Relaxed structures: HfZrSe2Te2

In HfZrSe2Te2, every Zr atom was replaced by Ti, Mo or Sn. Each began in the structure of HfZrSe2Te2, and the atoms and the lattice relaxed within its symmetry.

HfZrSe2Te2 (P3m1), relaxed in r2SCAN+rVV10 (our DFT code):
{"group": "P3m1", "cell": {"a": 3.877, "c": 13.005}, "sites": [["Hf", "1a", 0, 0, 0.0189], ["Se", "1b", "1/3", "2/3", 0.131], ["Se", "1c", "2/3", "1/3", 0.367], ["Te", "1b", "1/3", "2/3", 0.6237], ["Te", "1c", "2/3", "1/3", 0.8788], ["Zr", "1a", 0, 0, 0.4807]]}

HfZrSe2Te2 (P3m1), relaxed in rVV10 (our DFT code):
{"group": "P3m1", "cell": {"a": 3.91, "c": 13.02}, "sites": [["Hf", "1a", 0, 0, 0.0194], ["Se", "1b", "1/3", "2/3", 0.1336], ["Se", "1c", "2/3", "1/3", 0.3645], ["Te", "1b", "1/3", "2/3", 0.6258], ["Te", "1c", "2/3", "1/3", 0.8764], ["Zr", "1a", 0, 0, 0.4802]]}

HfZrSe2Te2 (P3m1), relaxed in LDA (VASP):
{"group": "P3m1", "cell": {"a": 3.761, "c": 12.58}, "sites": [["Hf", "1a", 0, 0, 0.0179], ["Se", "1b", "1/3", "2/3", 0.1358], ["Se", "1c", "2/3", "1/3", 0.3615], ["Te", "1b", "1/3", "2/3", 0.6321], ["Te", "1c", "2/3", "1/3", 0.8707], ["Zr", "1a", 0, 0, 0.482]]}

HfZrSe2Te2 (P3m1), relaxed in vdW-DF3-opt2 (Quantum ESPRESSO):
{"group": "P3m1", "cell": {"a": 3.847, "c": 12.949}, "sites": [["Hf", "1a", 0, 0, 0.0191], ["Se", "1b", "1/3", "2/3", 0.1326], ["Se", "1c", "2/3", "1/3", 0.3653], ["Te", "1b", "1/3", "2/3", 0.626], ["Te", "1c", "2/3", "1/3", 0.8765], ["Zr", "1a", 0, 0, 0.4806]]}

HfZrSe2Te2 (P3m1), relaxed in optB88-vdW (CP2K):
{"group": "P3m1", "cell": {"a": 3.9, "c": 13.19}, "sites": [["Hf", "1a", 0, 0, 0.0195], ["Se", "1b", "1/3", "2/3", 0.1315], ["Se", "1c", "2/3", "1/3", 0.3661], ["Te", "1b", "1/3", "2/3", 0.6231], ["Te", "1c", "2/3", "1/3", 0.8799], ["Zr", "1a", 0, 0, 0.48]]}

HfTiSe2Te2 (P3m1), relaxed in LDA (VASP):
{"group": "P3m1", "cell": {"a": 3.652, "c": 12.5}, "sites": [["Hf", "1a", 0, 0, 0.0202], ["Se", "1b", "1/3", "2/3", 0.1436], ["Se", "1c", "2/3", "1/3", 0.3687], ["Te", "1b", "1/3", "2/3", 0.6213], ["Te", "1c", "2/3", "1/3", 0.8678], ["Ti", "1a", 0, 0, 0.4785]]}

HfTiSe2Te2 (P3m1), relaxed in vdW-DF3-opt2 (Quantum ESPRESSO):
{"group": "P3m1", "cell": {"a": 3.736, "c": 12.897}, "sites": [["Hf", "1a", 0, 0, 0.0212], ["Se", "1b", "1/3", "2/3", 0.1396], ["Se", "1c", "2/3", "1/3", 0.3722], ["Te", "1b", "1/3", "2/3", 0.6161], ["Te", "1c", "2/3", "1/3", 0.8739], ["Ti", "1a", 0, 0, 0.477]]}

HfMoSe2Te2 (P3m1), unstable to distortion according to a learned potential, relaxed in LDA (VASP):
{"group": "P3m1", "cell": {"a": 3.558, "c": 12.682}, "sites": [["Hf", "1a", 0, 0, 0.0219], ["Mo", "1a", 0, 0, 0.479], ["Se", "1b", "1/3", "2/3", 0.1474], ["Se", "1c", "2/3", "1/3", 0.3611], ["Te", "1b", "1/3", "2/3", 0.6219], ["Te", "1c", "2/3", "1/3", 0.8687]]}

HfMoSe2Te2 (P3m1), unstable to distortion according to a learned potential, relaxed in vdW-DF3-opt2 (Quantum ESPRESSO):
{"group": "P3m1", "cell": {"a": 3.632, "c": 13.059}, "sites": [["Hf", "1a", 0, 0, 0.0223], ["Mo", "1a", 0, 0, 0.4785], ["Se", "1b", "1/3", "2/3", 0.1433], ["Se", "1c", "2/3", "1/3", 0.365], ["Te", "1b", "1/3", "2/3", 0.6178], ["Te", "1c", "2/3", "1/3", 0.8732]]}

HfSnSe2Te2 (P3m1), relaxed in LDA (VASP):
{"group": "P3m1", "cell": {"a": 3.828, "c": 12.677}, "sites": [["Hf", "1a", 0, 0, 0.0204], ["Se", "1b", "1/3", "2/3", 0.1345], ["Se", "1c", "2/3", "1/3", 0.3576], ["Sn", "1a", 0, 0, 0.4816], ["Te", "1b", "1/3", "2/3", 0.6296], ["Te", "1c", "2/3", "1/3", 0.8762]]}

HfSnSe2Te2 (P3m1), relaxed in vdW-DF3-opt2 (Quantum ESPRESSO):
{"group": "P3m1", "cell": {"a": 3.899, "c": 13.037}, "sites": [["Hf", "1a", 0, 0, 0.0204], ["Se", "1b", "1/3", "2/3", 0.131], ["Se", "1c", "2/3", "1/3", 0.3615], ["Sn", "1a", 0, 0, 0.482], ["Te", "1b", "1/3", "2/3", 0.6252], ["Te", "1c", "2/3", "1/3", 0.88]]}

HfSnSe2Te2 (P3m1), relaxed in optB88-vdW (CP2K):
{"group": "P3m1", "cell": {"a": 3.974, "c": 13.198}, "sites": [["Hf", "1a", 0, 0, 0.0218], ["Se", "1b", "1/3", "2/3", 0.1306], ["Se", "1c", "2/3", "1/3", 0.3596], ["Sn", "1a", 0, 0, 0.4811], ["Te", "1b", "1/3", "2/3", 0.623], ["Te", "1c", "2/3", "1/3", 0.884]]}

HfTiSe2Te2 (P3m1), held on the lattice of HfZrSe2Te2, relaxed in r2SCAN+rVV10 (our DFT code):
{"group": "P3m1", "cell": {"a": 3.877, "c": 13.004}, "sites": [["Hf", "1a", 0, 0, 0.0207], ["Se", "1b", "1/3", "2/3", 0.133], ["Se", "1c", "2/3", "1/3", 0.3781], ["Te", "1b", "1/3", "2/3", 0.6111], ["Te", "1c", "2/3", "1/3", 0.8801], ["Ti", "1a", 0, 0, 0.4769]]}

HfTiSe2Te2 (P3m1), held on the lattice of HfZrSe2Te2, relaxed in rVV10 (our DFT code):
{"group": "P3m1", "cell": {"a": 3.91, "c": 13.021}, "sites": [["Hf", "1a", 0, 0, 0.0209], ["Se", "1b", "1/3", "2/3", 0.1355], ["Se", "1c", "2/3", "1/3", 0.376], ["Te", "1b", "1/3", "2/3", 0.6137], ["Te", "1c", "2/3", "1/3", 0.8774], ["Ti", "1a", 0, 0, 0.4765]]}

HfTiSe2Te2 (P3m1), held on the lattice of HfZrSe2Te2, relaxed in LDA (VASP):
{"group": "P3m1", "cell": {"a": 3.761, "c": 12.581}, "sites": [["Hf", "1a", 0, 0, 0.0193], ["Se", "1b", "1/3", "2/3", 0.1376], ["Se", "1c", "2/3", "1/3", 0.3745], ["Te", "1b", "1/3", "2/3", 0.6184], ["Te", "1c", "2/3", "1/3", 0.8715], ["Ti", "1a", 0, 0, 0.4786]]}

HfTiSe2Te2 (P3m1), held on the lattice of HfZrSe2Te2, relaxed in vdW-DF3-opt2 (Quantum ESPRESSO):
{"group": "P3m1", "cell": {"a": 3.847, "c": 12.949}, "sites": [["Hf", "1a", 0, 0, 0.0208], ["Se", "1b", "1/3", "2/3", 0.1346], ["Se", "1c", "2/3", "1/3", 0.377], ["Te", "1b", "1/3", "2/3", 0.6131], ["Te", "1c", "2/3", "1/3", 0.8778], ["Ti", "1a", 0, 0, 0.4768]]}
